Relaxed structures from a DFT study of interstitial W in GaP (F-43m)

They can include metastable forms and reference structures, such as a clean host or a free molecule. Learned potentials proposed many of the starting structures, and made any amorphous part.

A periodic cell (Ga27P27W, charge +4), relaxed in r2SCAN:
55
Lattice="-8.178 0 8.178 0 8.178 8.178 -8.178 8.178 0" pbc="T T T"
Ga -0.098 0.133 0.085
Ga -2.652 2.699 0.054
Ga -5.476 5.469 0.192
Ga -2.611 0.137 2.6
Ga -0.061 2.683 2.633
Ga -5.426 2.723 2.745
Ga -8.151 5.446 2.738
Ga -2.733 5.426 2.739
Ga -5.458 8.146 2.736
P -4.081 4.077 4.089
P -6.798 6.79 4.086
P -9.511 9.542 4.114
Ga -5.441 0.126 5.436
Ga -2.736 2.725 5.432
Ga -5.441 5.437 5.442
Ga -10.691 5.477 5.406
Ga -8.15 8.143 5.43
Ga -5.442 10.668 5.441
Ga -8.145 2.726 5.456
Ga -0.176 5.47 5.471
Ga -2.731 8.146 5.462
P -6.796 4.077 6.799
P -9.508 6.826 6.838
P -4.083 6.79 6.801
P -12.237 9.53 6.825
P -6.829 9.488 6.837
P -9.553 12.221 6.833
Ga -5.453 2.728 8.145
Ga -8.145 5.426 8.148
Ga -2.733 5.451 8.154
Ga -5.422 8.144 8.155
Ga -10.89 8.172 8.18
Ga -8.171 10.882 8.175
P -9.529 4.119 9.53
P -6.832 6.828 9.512
P -14.945 9.538 9.543
P -9.531 9.53 9.528
P -4.111 9.55 9.512
P -12.232 12.221 9.51
P -9.525 14.948 9.532
P -12.23 6.824 9.559
P -6.828 12.215 9.563
Ga -5.411 5.476 10.704
Ga -8.181 8.177 10.885
Ga -10.887 10.88 10.887
P -9.551 6.828 12.234
P -12.225 9.49 12.23
P -6.826 9.529 12.238
P -9.506 12.215 12.234
P -12.203 14.915 12.238
P -14.927 12.207 12.319
W -13.615 13.607 13.622
P -9.55 9.551 14.948
P -12.306 12.225 14.929
P -15 14.912 15.03

A periodic cell (Ga27P27W, charge +2, atomic moments summing to 1.6 μB), relaxed in r2SCAN:
55
Lattice="-8.178 0 8.178 0 8.178 8.178 -8.178 8.178 0" pbc="T T T"
Ga -2.693 0.028 2.699
Ga -5.449 2.735 2.731
Ga -2.729 5.449 2.73
Ga -8.18 10.88 2.711
P -4.088 4.089 4.092
P -6.811 6.806 4.095
P -9.539 9.547 4.101
Ga -8.186 8.166 5.413
Ga -5.482 0.027 5.485
Ga -2.729 2.734 5.451
Ga -5.449 5.449 5.451
Ga -0.004 5.477 5.48
Ga -10.821 5.63 5.531
Ga -5.619 10.789 5.58
P -6.811 4.082 6.807
P -4.09 6.807 6.813
P -12.259 9.548 6.817
P -9.542 12.26 6.817
P -9.482 6.842 6.88
P -6.87 9.457 6.886
Ga -8.179 0.005 8.18
Ga -8.171 5.384 8.187
Ga -10.95 8.166 8.173
Ga -5.405 8.159 8.196
Ga -13.649 10.88 8.18
Ga -8.176 10.938 8.181
Ga -2.715 10.882 8.17
Ga -10.878 13.654 8.178
P -9.55 4.082 9.547
P -12.266 6.806 9.548
P -6.848 6.825 9.508
P -14.999 9.533 9.539
P -9.472 9.455 9.485
P -4.096 9.549 9.544
P -12.235 12.238 9.547
P -6.812 12.264 9.546
P -9.534 15.007 9.536
Ga -10.769 10.787 10.744
Ga -5.518 5.577 10.85
Ga -13.646 8.186 10.894
Ga -8.185 13.653 10.885
Ga -8.162 8.158 10.951
P -9.546 6.807 12.267
P -6.814 9.548 12.261
P -12.263 9.589 12.269
P -14.996 12.24 12.299
P -9.579 12.245 12.253
W -12.26 12.255 12.275
P -12.256 15.048 12.278
Ga -10.89 8.184 13.644
Ga -8.188 10.88 13.642
P -9.538 9.531 14.999
P -12.283 12.246 14.955
P -15.002 15.007 15.001
Ga -13.653 13.653 16.35

A periodic cell (Ga27P27W), relaxed in r2SCAN:
55
Lattice="-8.178 0 8.178 0 8.178 8.178 -8.178 8.178 0" pbc="T T T"
Ga -2.726 5.454 2.727
Ga -10.898 8.171 2.726
Ga -8.157 10.901 2.742
P -4.088 4.085 4.091
P -6.815 6.806 4.082
P -9.54 9.54 4.094
Ga -8.18 8.165 5.422
Ga -10.828 5.544 5.534
Ga -5.453 5.454 5.452
Ga -5.544 10.817 5.545
Ga -10.901 10.905 5.457
Ga -8.163 13.63 5.474
P -6.808 4.075 6.81
P -4.079 6.804 6.814
P -12.264 9.539 6.817
P -9.535 12.261 6.822
P -9.503 6.829 6.857
P -6.842 9.485 6.852
Ga -8.182 0.014 8.176
Ga -8.176 5.396 8.183
Ga -10.938 8.165 8.18
Ga -5.412 8.165 8.184
Ga -13.62 10.9 8.196
Ga -8.177 10.916 8.182
Ga -10.884 13.631 8.192
Ga -5.472 13.635 8.167
P -12.278 6.806 9.546
P -6.846 6.831 9.51
P -14.996 9.542 9.54
P -9.506 9.484 9.516
P -4.088 9.541 9.546
P -12.246 12.273 9.54
P -6.819 12.266 9.54
P -9.535 15.01 9.534
P -9.545 4.073 9.553
Ga -5.526 5.544 10.831
Ga -10.815 10.817 10.81
Ga -13.637 8.19 10.9
Ga -8.174 8.163 10.945
Ga -5.455 10.906 10.902
Ga -8.193 13.636 10.887
P -9.545 12.282 12.246
P -9.543 6.804 12.281
P -12.273 9.537 12.263
P -6.814 9.542 12.269
P -14.99 12.278 12.289
W -12.27 12.289 12.266
P -12.266 15.004 12.273
Ga -10.905 8.191 13.631
Ga -8.199 10.906 13.618
Ga -13.635 16.35 13.638
P -9.544 9.545 14.992
P -12.289 12.281 14.997
P -15.001 15.009 15.002
Ga -10.914 10.905 16.341

A periodic cell (Ga27P27W, charge -2), relaxed in r2SCAN:
55
Lattice="-8.178 0 8.178 0 8.178 8.178 -8.178 8.178 0" pbc="T T T"
Ga -0.019 0.064 0.051
Ga -2.658 0.06 2.678
P -4.062 4.048 4.083
P -6.813 6.793 4.075
P -9.495 9.517 4.097
Ga -5.457 0.032 5.431
Ga -5.449 5.42 5.431
Ga -2.78 8.2 5.422
Ga -10.905 10.818 5.439
Ga -8.195 8.131 5.49
Ga -8.238 13.671 5.8
P -6.802 9.533 6.74
P -6.798 4.05 6.821
P -4.087 6.797 6.788
P -12.231 9.46 6.833
P -9.505 6.731 6.851
P -9.583 12.157 6.867
Ga -5.457 8.196 8.096
Ga -10.907 13.59 8.143
Ga -10.877 2.8 8.185
Ga -10.859 8.103 8.205
Ga -13.623 10.822 8.16
Ga -8.156 10.796 8.172
Ga -5.404 13.568 8.191
Ga -8.135 5.394 8.266
P -6.673 6.789 9.523
P -4.078 9.538 9.49
P -12.185 12.161 9.472
P -6.822 12.223 9.514
P -9.547 14.953 9.509
P -9.438 3.972 9.63
P -12.213 6.737 9.565
P -9.479 9.438 9.588
P -14.966 9.526 9.574
Ga -13.253 13.685 10.803
Ga -10.797 5.4 10.933
Ga -13.576 8.136 10.877
Ga -10.894 10.798 10.911
Ga -5.434 10.88 10.877
Ga -8.174 13.601 10.887
Ga -8.101 8.036 10.957
Ga -16.026 10.901 11.225
P -7.234 5.063 11.806
P -9.548 12.226 12.24
P -12.326 9.539 12.267
P -6.813 9.533 12.253
P -12.148 15.112 12.285
P -9.527 6.789 12.391
Ga -14.098 10.952 13.153
W -13.836 13.442 13.391
Ga -8.186 10.885 13.629
Ga -10.878 13.563 13.652
P -12.299 12.211 14.947
P -9.567 9.54 14.986
P -14.949 15.107 15.097

A periodic cell (Ga27P27W, charge -2, atomic moments summing to 1.5 μB), relaxed in r2SCAN:
55
Lattice="-8.178 0 8.178 0 8.178 8.178 -8.178 8.178 0" pbc="T T T"
Ga -5.402 5.42 0.019
Ga -2.703 0.06 2.676
Ga -5.433 2.713 2.724
Ga -7.885 10.799 2.997
P -4.049 4.057 4.098
P -6.802 6.8 4.082
P -9.522 9.489 4.107
Ga -5.934 10.846 4.947
Ga -5.439 5.428 5.444
Ga -8.164 2.709 5.455
Ga -10.866 5.422 5.479
Ga -8.197 8.123 5.493
Ga -13.597 8.176 5.468
Ga -10.871 10.854 5.46
Ga -8.237 13.689 5.668
P -6.82 9.536 6.745
P -6.784 4.053 6.834
P -4.092 6.82 6.797
P -12.205 9.491 6.849
P -9.492 6.733 6.866
P -9.548 12.221 6.874
Ga -5.474 8.218 8.105
Ga -8.207 0.054 8.184
Ga -10.886 2.796 8.179
Ga -2.722 5.445 8.161
Ga -10.846 8.109 8.21
Ga -8.146 10.833 8.176
Ga -13.595 10.851 8.186
Ga -8.134 5.388 8.271
P -6.709 6.823 9.509
P -14.951 9.489 9.539
P -4.093 9.561 9.492
P -12.183 12.22 9.511
P -6.806 12.24 9.529
P -9.534 14.985 9.532
P -9.449 3.955 9.615
P -12.193 6.737 9.567
P -9.48 9.474 9.579
Ga -13.391 13.69 10.815
Ga -10.791 5.392 10.926
Ga -13.565 8.122 10.866
Ga -8.116 8.067 10.95
Ga -10.883 10.833 10.915
Ga -8.167 13.61 10.901
P -7.267 4.815 11.777
P -12.312 9.537 12.243
P -6.787 9.512 12.276
P -9.534 12.236 12.259
P -12.141 15.081 12.284
P -9.553 6.819 12.36
W -13.839 13.351 13.401
Ga -10.96 8.215 13.596
P -9.572 9.559 14.976
P -12.288 12.234 14.952
P -14.947 15.081 15.105

A periodic cell (Ga27P27W, charge -4), relaxed in r2SCAN:
55
Lattice="-8.178 0 8.178 0 8.178 8.178 -8.178 8.178 0" pbc="T T T"
Ga -0.078 0.102 0.029
Ga -5.513 5.515 0.038
Ga -7.922 10.899 3.008
P -4.05 4.07 4.079
P -6.825 6.816 4.081
P -9.539 9.475 4.068
Ga -5.439 5.447 5.432
Ga -10.875 10.832 5.431
Ga -8.267 8.099 5.51
Ga -13.571 8.159 5.472
Ga -8.271 13.742 5.668
P -6.812 9.534 6.661
P -6.784 4.076 6.831
P -9.55 6.64 6.826
P -4.078 6.841 6.78
P -9.537 12.207 6.842
P -12.208 9.503 6.869
P -4.961 11.822 7.002
Ga -10.901 3.1 7.91
Ga -2.698 5.444 8.124
Ga -5.447 8.27 8.11
Ga -8.081 10.844 8.136
Ga -10.808 8.086 8.17
Ga -13.594 10.874 8.181
Ga -8.108 5.453 8.297
P -4.016 9.646 9.411
P -12.197 6.741 9.543
P -9.421 9.444 9.536
P -14.975 9.541 9.538
P -12.131 12.207 9.486
P -9.568 14.995 9.534
P -9.419 3.966 9.6
P -6.582 6.791 9.558
P -6.872 12.288 9.576
Ga -13.589 8.126 10.834
Ga -2.833 8.199 10.82
Ga -5.41 10.895 10.835
Ga -10.768 5.387 10.905
Ga -8.032 8.057 10.927
Ga -10.79 10.816 10.875
Ga -8.226 13.615 10.948
Ga -13.171 13.696 10.935
P -7.195 4.947 11.946
P -12.258 9.507 12.167
P -9.544 6.869 12.317
P -6.729 9.511 12.262
P -9.514 12.211 12.28
P -11.94 15.091 12.541
Ga -14.08 10.875 12.912
W -13.561 13.348 13.452
Ga -10.928 8.242 13.591
Ga -8.123 10.865 13.604
Ga -10.995 13.024 14.005
P -9.572 9.602 14.971
P -15.026 15.133 15.098

A periodic cell (Ga27P27W, charge +6), relaxed in r2SCAN:
55
Lattice="-8.178 0 8.178 0 8.178 8.178 -8.178 8.178 0" pbc="T T T"
Ga -0.124 0.116 0.128
Ga -2.582 2.576 0.119
Ga -5.437 5.47 0.244
Ga -2.578 0.112 2.581
Ga -0.118 2.572 2.585
Ga -5.423 2.738 2.74
Ga -2.74 5.415 2.747
Ga -8.129 5.447 2.758
Ga -5.45 8.124 2.76
P -4.079 4.071 4.087
P -6.786 6.779 4.103
P -9.518 9.509 4.142
Ga -5.442 0.244 5.438
Ga -2.737 2.736 5.431
Ga -5.435 5.42 5.445
Ga -10.641 5.467 5.444
Ga -0.241 5.469 5.434
Ga -8.127 8.127 5.439
Ga -5.441 10.644 5.435
Ga -8.143 2.74 5.461
Ga -2.754 8.128 5.453
P -6.798 4.075 6.802
P -4.092 6.783 6.793
P -6.836 9.504 6.841
P -12.217 9.557 6.849
P -9.553 12.225 6.833
P -9.495 6.844 6.859
Ga -5.458 2.739 8.146
Ga -8.141 5.416 8.143
Ga -2.753 5.446 8.135
Ga -5.432 8.131 8.13
Ga -10.872 8.196 8.19
Ga -8.172 10.898 8.175
P -9.528 4.114 9.534
P -6.86 6.851 9.495
P -14.918 9.508 9.544
P -4.132 9.512 9.523
P -9.535 9.563 9.528
P -12.233 12.223 9.511
P -9.525 14.898 9.533
P -12.201 6.846 9.57
P -6.828 12.224 9.558
Ga -5.451 5.47 10.642
Ga -8.192 8.204 10.867
Ga -10.89 10.897 10.89
P -9.564 6.852 12.202
P -12.219 9.496 12.222
P -6.847 9.561 12.214
P -9.504 12.221 12.233
P -14.946 12.274 12.295
P -12.281 14.943 12.287
W -13.614 13.603 13.622
P -9.536 9.51 14.924
P -12.287 12.273 14.948
P -14.95 14.941 14.953

A periodic cell (Ga27P27W, charge -3, atomic moments summing to 0.7 μB), relaxed in r2SCAN:
55
Lattice="-8.178 0 8.178 0 8.178 8.178 -8.178 8.178 0" pbc="T T T"
Ga -5.455 5.394 0.117
Ga -2.691 0.078 2.621
Ga -7.854 10.882 3.054
P -4.059 4.054 4.094
P -6.825 6.8 4.09
P -9.507 9.502 4.084
Ga -5.434 5.444 5.445
Ga -10.892 10.817 5.443
Ga -8.24 8.109 5.504
Ga -8.2 13.656 5.679
P -6.837 9.557 6.721
P -6.785 4.058 6.817
P -9.571 6.652 6.805
P -4.074 6.832 6.798
P -12.234 9.466 6.839
P -9.549 12.182 6.849
Ga -10.85 2.885 8.143
Ga -5.469 8.25 8.089
Ga -10.876 13.605 8.132
Ga -8.165 0.064 8.201
Ga -8.142 5.409 8.25
Ga -10.868 8.064 8.182
Ga -8.165 10.81 8.189
Ga -13.597 10.851 8.171
P -4.061 9.597 9.449
P -6.683 6.816 9.496
P -12.163 12.206 9.477
P -9.528 14.975 9.509
P -9.401 3.966 9.636
P -12.21 6.738 9.595
P -9.493 9.416 9.568
P -14.947 9.53 9.568
P -6.875 12.223 9.59
Ga -13.282 13.745 10.785
Ga -10.781 5.387 10.934
Ga -13.572 8.141 10.892
Ga -10.874 10.815 10.901
Ga -5.429 10.875 10.886
Ga -8.218 13.604 10.937
Ga -8.093 8.044 10.953
P -7.207 4.934 11.853
P -6.79 9.511 12.276
P -12.309 9.552 12.257
P -9.547 12.213 12.274
P -12.104 15.182 12.267
P -9.537 6.814 12.372
Ga -14.082 10.931 13.131
W -13.626 13.429 13.325
Ga -10.939 8.223 13.589
Ga -8.161 10.872 13.625
Ga -11.015 13.439 13.623
Ga -13.621 16.336 13.625
P -9.562 9.562 14.992
P -12.517 12.123 15.103
P -14.95 15.041 15.112

A periodic cell (Ga27P27W, charge -3, atomic moments summing to 2 μB), relaxed in r2SCAN:
55
Lattice="-8.178 0 8.178 0 8.178 8.178 -8.178 8.178 0" pbc="T T T"
Ga -5.412 5.421 0.068
Ga -2.641 0.077 2.681
Ga -8.16 5.45 2.73
Ga -7.77 10.825 3.117
P -4.066 4.05 4.103
P -6.793 6.829 4.09
P -9.498 9.532 4.124
Ga -5.44 5.438 5.444
Ga -10.882 5.442 5.464
Ga -8.172 8.162 5.509
Ga -10.92 10.811 5.462
Ga -8.303 13.647 5.653
P -6.784 4.058 6.815
P -4.078 6.815 6.804
P -12.28 9.412 6.789
P -6.796 9.581 6.77
P -9.494 6.754 6.851
P -9.579 12.164 6.876
Ga -5.461 8.212 8.111
Ga -13.593 10.83 8.145
Ga -8.167 0.084 8.194
Ga -10.881 2.833 8.186
Ga -10.869 8.12 8.192
Ga -8.15 10.829 8.204
Ga -10.881 13.612 8.166
Ga -8.157 5.378 8.255
P -6.703 6.802 9.486
P -4.066 9.56 9.492
P -12.175 12.183 9.482
P -9.506 14.988 9.514
P -9.441 3.975 9.637
P -12.202 6.768 9.584
P -9.481 9.449 9.58
P -14.938 9.542 9.553
P -6.807 12.225 9.571
Ga -13.418 13.629 10.782
Ga -10.811 5.387 10.924
Ga -8.117 8.021 10.941
Ga -13.559 8.169 10.885
Ga -10.858 10.833 10.906
Ga -5.428 10.856 10.916
P -7.35 4.914 11.75
P -12.106 15.037 12.17
P -6.792 9.467 12.271
P -12.287 9.576 12.259
P -9.521 12.248 12.263
P -9.579 6.824 12.367
Ga -14.096 10.889 13.12
W -13.821 13.438 13.394
Ga -10.959 8.226 13.608
Ga -8.149 10.873 13.619
Ga -13.632 16.205 13.578
P -9.566 9.578 14.986
P -12.294 12.293 14.982
P -15.03 14.987 15.139

A periodic cell (Ga27P27W, charge -1, atomic moments summing to 0.5 μB), relaxed in r2SCAN:
55
Lattice="-8.178 0 8.178 0 8.178 8.178 -8.178 8.178 0" pbc="T T T"
Ga -8.197 5.472 2.729
Ga -10.909 8.173 2.735
Ga -8.144 10.898 2.759
P -4.088 4.096 4.093
P -6.813 6.833 4.095
P -9.542 9.538 4.102
Ga -13.623 8.173 5.449
Ga -8.184 8.168 5.447
Ga -10.832 5.531 5.529
Ga -5.46 5.46 5.46
Ga -10.897 10.911 5.461
Ga -5.543 10.733 5.571
P -6.809 4.059 6.809
P -4.093 6.828 6.814
P -12.255 9.537 6.816
P -9.539 12.289 6.818
P -9.505 6.815 6.851
P -6.898 9.494 6.906
Ga -2.754 10.899 8.149
Ga -8.185 0.02 8.174
Ga -8.177 5.385 8.18
Ga -13.633 5.473 8.166
Ga -10.91 8.167 8.176
Ga -5.441 8.162 8.188
Ga -13.603 10.895 8.21
Ga -8.176 10.952 8.184
Ga -10.903 13.645 8.195
P -12.263 6.832 9.548
P -6.846 6.81 9.515
P -14.991 9.539 9.545
P -9.451 9.493 9.464
P -4.098 9.537 9.545
P -6.814 12.295 9.548
P -9.538 15.015 9.537
P -9.545 4.06 9.551
P -12.221 12.256 9.554
Ga -5.524 5.521 10.833
Ga -10.806 10.734 10.796
Ga -10.898 5.459 10.899
Ga -13.608 8.212 10.928
Ga -8.168 8.162 10.919
Ga -5.458 10.912 10.899
P -9.562 12.264 12.218
P -9.54 6.825 12.266
P -6.812 9.539 12.261
P -12.272 9.607 12.263
P -14.97 12.251 12.32
W -12.27 12.271 12.267
P -12.268 14.988 12.269
Ga -10.935 8.204 13.598
Ga -8.214 10.902 13.6
Ga -16.335 13.64 13.632
P -9.554 9.541 14.982
P -12.311 12.268 14.986
P -14.999 15.015 14.999

A periodic cell (Ga27P27W, charge +1, atomic moments summing to 0.8 μB), relaxed in r2SCAN:
55
Lattice="-8.178 0 8.178 0 8.178 8.178 -8.178 8.178 0" pbc="T T T"
Ga -2.707 0.013 2.712
Ga -5.455 2.731 2.725
Ga -2.732 5.454 2.731
Ga -8.173 10.898 2.728
P -4.088 4.082 4.092
P -6.805 6.811 4.081
P -9.539 9.542 4.098
Ga -5.447 5.454 5.449
Ga -8.193 8.147 5.411
Ga -5.471 0.013 5.472
Ga -10.837 5.55 5.514
Ga -10.902 10.907 5.455
Ga -8.174 13.643 5.486
Ga -5.62 10.832 5.617
P -6.804 4.084 6.809
P -9.512 6.809 6.849
P -4.077 6.811 6.808
P -12.261 9.544 6.818
P -9.533 12.256 6.824
P -6.869 9.434 6.873
Ga -8.181 0.02 8.178
Ga -8.177 5.391 8.181
Ga -10.951 8.148 8.166
Ga -5.405 8.15 8.196
Ga -13.63 10.899 8.186
Ga -8.179 10.902 8.18
Ga -2.726 10.902 8.175
Ga -10.868 13.644 8.185
Ga -5.487 13.644 8.174
P -6.841 6.81 9.515
P -9.488 9.435 9.49
P -4.093 9.544 9.545
P -14.998 9.552 9.538
P -12.218 12.247 9.54
P -6.823 12.256 9.535
P -9.53 15.014 9.537
P -9.548 4.084 9.554
P -12.281 6.811 9.555
Ga -10.739 10.835 10.742
Ga -5.517 5.542 10.846
Ga -8.162 8.15 10.95
Ga -13.634 8.221 10.907
Ga -8.182 13.643 10.874
P -9.536 12.246 12.22
P -9.55 6.811 12.279
P -6.813 9.543 12.264
P -12.267 9.634 12.271
P -14.997 12.246 12.316
W -12.265 12.269 12.271
P -12.268 15.035 12.269
Ga -10.901 8.219 13.632
Ga -8.181 10.901 13.631
P -9.536 9.557 14.998
P -12.32 12.246 14.996
P -15.003 15.014 15.003

A periodic cell (Ga27P27W, charge +3, atomic moments summing to 0.7 μB), relaxed in r2SCAN:
55
Lattice="-8.178 0 8.178 0 8.178 8.178 -8.178 8.178 0" pbc="T T T"
Ga -0.081 0.145 0.068
Ga -5.526 5.487 0.166
Ga -2.629 0.149 2.627
Ga -5.432 2.715 2.743
Ga -8.163 5.45 2.724
Ga -2.734 5.432 2.736
Ga -5.457 8.147 2.725
P -4.082 4.072 4.088
P -6.8 6.789 4.08
P -9.496 9.562 4.108
Ga -5.437 0.056 5.436
Ga -8.146 2.715 5.448
Ga -2.734 2.718 5.437
Ga -5.442 5.436 5.442
Ga -10.719 5.481 5.371
Ga -8.154 8.145 5.426
Ga -5.447 10.681 5.438
Ga -0.153 5.475 5.513
Ga -2.725 8.147 5.461
P -6.795 4.067 6.798
P -9.513 6.814 6.82
P -4.078 6.786 6.804
P -12.245 9.508 6.809
P -6.825 9.481 6.835
P -9.555 12.213 6.84
Ga -5.443 2.713 8.143
Ga -8.145 5.429 8.147
Ga -10.856 2.729 8.218
Ga -2.724 5.449 8.166
Ga -5.422 8.141 8.16
Ga -10.892 8.159 8.17
Ga -8.172 10.87 8.178
P -9.532 4.121 9.527
P -12.244 6.812 9.547
P -6.818 6.813 9.52
P -9.528 9.508 9.531
P -4.107 9.559 9.504
P -12.231 12.213 9.512
P -9.53 14.974 9.532
P -14.953 9.555 9.553
P -6.832 12.21 9.563
Ga -5.36 5.495 10.735
Ga -8.214 2.729 10.833
Ga -8.17 8.161 10.896
Ga -10.884 10.869 10.886
P -9.544 6.812 12.248
P -12.229 9.484 12.233
P -9.503 12.211 12.228
P -12.162 14.948 12.192
P -6.81 9.511 12.252
P -14.935 12.212 12.32
W -13.613 13.607 13.626
P -12.304 12.23 14.926
P -9.564 9.565 14.956
P -15.051 14.944 15.069

A periodic cell (Ga27P27W, charge +3, atomic moments summing to 2.1 μB), relaxed in r2SCAN:
55
Lattice="-8.178 0 8.178 0 8.178 8.178 -8.178 8.178 0" pbc="T T T"
Ga -2.652 2.685 0.042
Ga -0.066 0.117 0.081
Ga -5.497 5.469 0.13
Ga -2.633 0.117 2.622
Ga -5.44 2.729 2.729
Ga -0.059 2.692 2.656
Ga -8.163 5.447 2.732
Ga -2.738 5.432 2.731
Ga -5.454 8.139 2.73
P -4.082 4.07 4.084
P -6.799 6.784 4.086
P -9.513 9.538 4.114
Ga -5.441 0.126 5.442
Ga -2.732 2.724 5.44
Ga -5.439 5.431 5.443
Ga -10.743 5.476 5.39
Ga -8.156 8.137 5.432
Ga -5.447 10.686 5.439
Ga -8.154 2.727 5.451
Ga -0.133 5.476 5.495
Ga -2.719 8.135 5.455
P -6.797 4.071 6.803
P -9.515 6.81 6.831
P -4.076 6.783 6.802
P -12.241 9.532 6.83
P -6.826 9.478 6.837
P -9.543 12.224 6.827
Ga -5.446 2.729 8.161
Ga -8.144 5.429 8.155
Ga -2.719 5.444 8.158
Ga -5.423 8.133 8.161
Ga -10.89 8.164 8.177
Ga -8.17 10.88 8.175
P -9.535 4.113 9.528
P -12.245 6.811 9.542
P -6.815 6.809 9.526
P -9.527 9.52 9.53
P -4.109 9.551 9.507
P -12.223 12.226 9.515
P -9.526 14.96 9.53
P -14.949 9.549 9.563
P -6.833 12.232 9.553
Ga -5.38 5.466 10.755
Ga -8.171 8.166 10.888
Ga -10.885 10.873 10.889
P -9.541 6.809 12.234
P -12.227 9.48 12.236
P -6.824 9.535 12.239
P -9.514 12.223 12.236
P -12.198 15.012 12.223
P -14.959 12.194 12.264
W -13.618 13.607 13.616
P -9.544 9.537 14.952
P -12.277 12.209 14.974
P -15.033 15.01 15.021

A periodic cell (Ga27P27W, charge +5, atomic moments summing to 0.7 μB), relaxed in r2SCAN:
55
Lattice="-8.178 0 8.178 0 8.178 8.178 -8.178 8.178 0" pbc="T T T"
Ga -0.116 0.123 0.114
Ga -2.623 2.646 0.081
Ga -5.458 5.468 0.216
Ga -2.595 0.124 2.589
Ga -0.089 2.636 2.613
Ga -5.423 2.731 2.741
Ga -8.138 5.444 2.75
Ga -2.736 5.422 2.741
Ga -5.453 8.135 2.749
P -4.08 4.075 4.087
P -6.792 6.785 4.094
P -9.515 9.524 4.129
Ga -5.442 0.19 5.437
Ga -2.736 2.731 5.429
Ga -5.437 5.431 5.442
Ga -10.668 5.471 5.426
Ga -8.137 8.135 5.435
Ga -5.44 10.665 5.437
Ga -8.144 2.732 5.461
Ga -0.207 5.467 5.452
Ga -2.742 8.138 5.457
P -6.795 4.078 6.799
P -9.502 6.836 6.849
P -4.088 6.788 6.796
P -12.227 9.546 6.837
P -6.831 9.498 6.837
P -9.553 12.222 6.832
Ga -5.458 2.733 8.147
Ga -8.142 5.423 8.145
Ga -2.745 5.448 8.142
Ga -5.427 8.139 8.142
Ga -10.883 8.184 8.185
Ga -8.172 10.889 8.174
P -9.529 4.12 9.53
P -6.845 6.841 9.504
P -14.934 9.523 9.546
P -9.533 9.544 9.528
P -4.12 9.53 9.517
P -12.231 12.221 9.509
P -9.528 14.918 9.535
P -12.217 6.834 9.563
P -6.828 12.218 9.56
Ga -5.43 5.472 10.672
Ga -8.186 8.19 10.877
Ga -10.887 10.888 10.888
P -9.557 6.839 12.219
P -12.221 9.495 12.227
P -6.837 9.548 12.225
P -9.504 12.217 12.234
P -14.943 12.23 12.297
P -12.242 14.926 12.266
W -13.616 13.602 13.621
P -9.542 9.528 14.939
P -12.286 12.241 14.948
P -14.973 14.926 14.992

A periodic cell (Ga27P27W, charge +3, atomic moments summing to 0.8 μB), relaxed in r2SCAN:
55
Lattice="-8.178 0 8.178 0 8.178 8.178 -8.178 8.178 0" pbc="T T T"
Ga -5.456 5.479 0.043
Ga -8.165 8.192 0.042
Ga -10.881 8.124 2.793
Ga -8.11 10.888 2.815
P -3.994 3.974 4.068
P -6.776 6.803 4.118
P -9.546 9.541 4.126
Ga -5.232 5.433 5.227
Ga -8.192 2.767 5.488
Ga -13.633 8.191 5.507
Ga -8.208 8.279 5.476
Ga -8.166 13.655 5.511
Ga -10.86 10.886 5.564
P -6.796 4.209 6.876
W -6.789 6.659 6.889
P -9.564 6.804 6.897
P -4.117 6.792 6.855
P -12.276 9.557 6.861
P -6.796 9.597 6.872
P -9.53 12.291 6.862
Ga -13.601 10.944 8.25
Ga -2.744 10.895 8.179
Ga -10.924 8.231 8.266
Ga -5.375 8.364 8.28
Ga -8.203 10.944 8.261
Ga -10.897 13.609 8.26
Ga -8.454 5.431 8.436
P -12.264 6.815 9.59
P -6.825 6.793 9.551
P -14.99 9.558 9.577
P -9.543 9.567 9.591
P -12.241 12.262 9.614
P -6.799 12.286 9.586
P -9.528 15.008 9.577
P -9.607 3.976 9.684
P -4.03 9.558 9.65
Ga -13.587 8.232 10.93
Ga -5.503 10.894 10.932
Ga -8.204 13.611 10.933
Ga -10.899 5.502 10.956
Ga -8.21 8.224 10.953
Ga -10.884 10.911 10.966
Ga -13.596 13.616 10.95
P -9.532 6.816 12.321
P -12.259 9.567 12.308
P -6.809 9.55 12.327
P -14.992 12.296 12.32
P -9.543 12.281 12.312
P -12.274 15.008 12.324
Ga -10.898 8.226 13.645
Ga -13.588 10.95 13.644
Ga -10.922 13.609 13.65
P -9.528 9.551 15.05
P -14.988 15.01 15.043
P -12.266 12.286 15.057

A periodic cell (Ga27P27W), relaxed in r2SCAN:
55
Lattice="-8.178 0 8.178 0 8.178 8.178 -8.178 8.178 0" pbc="T T T"
Ga -2.793 5.432 2.698
Ga -5.463 8.171 2.723
Ga -8.201 10.836 2.702
P -4.13 4.069 4.067
P -6.835 6.809 4.064
P -9.573 9.511 4.073
Ga -2.751 2.719 5.427
Ga -5.472 5.467 5.43
Ga -8.176 8.167 5.437
Ga -8.199 13.609 5.474
P -6.83 4.074 6.776
P -9.566 6.811 6.787
P -4.119 6.817 6.796
P -12.289 9.525 6.792
P -6.815 9.537 6.8
W -4.094 9.559 6.77
P -9.567 12.244 6.809
Ga -8.199 5.44 8.117
Ga -0.045 8.175 8.136
Ga -5.472 2.721 8.151
Ga -10.84 2.816 8.233
Ga -2.75 5.466 8.151
Ga -5.559 8.065 8.236
Ga -10.925 8.169 8.159
Ga -8.173 10.89 8.164
Ga -5.477 13.604 8.157
P -12.299 6.806 9.514
P -15.005 9.514 9.506
P -9.56 9.538 9.516
P -4.129 9.534 9.501
P -12.273 12.251 9.509
P -6.846 12.271 9.523
P -9.559 14.989 9.512
P -9.516 4.109 9.563
P -6.881 6.747 9.563
Ga -8.197 8.193 10.878
Ga -2.76 8.166 10.855
Ga -10.907 10.906 10.891
Ga -5.487 10.892 10.851
Ga -13.614 13.617 10.88
Ga -8.203 13.637 10.879
P -9.519 6.739 12.2
P -6.836 9.54 12.24
P -12.266 9.551 12.239
P -15.063 12.289 12.196
P -9.56 12.279 12.236
P -12.284 14.99 12.25
Ga -10.815 8.101 13.486
Ga -13.732 10.992 13.517
Ga -5.482 8.171 13.605
Ga -8.213 10.91 13.585
Ga -10.925 13.612 13.608
P -9.565 9.554 14.938
P -12.288 12.259 14.966
P -15.012 14.984 14.979
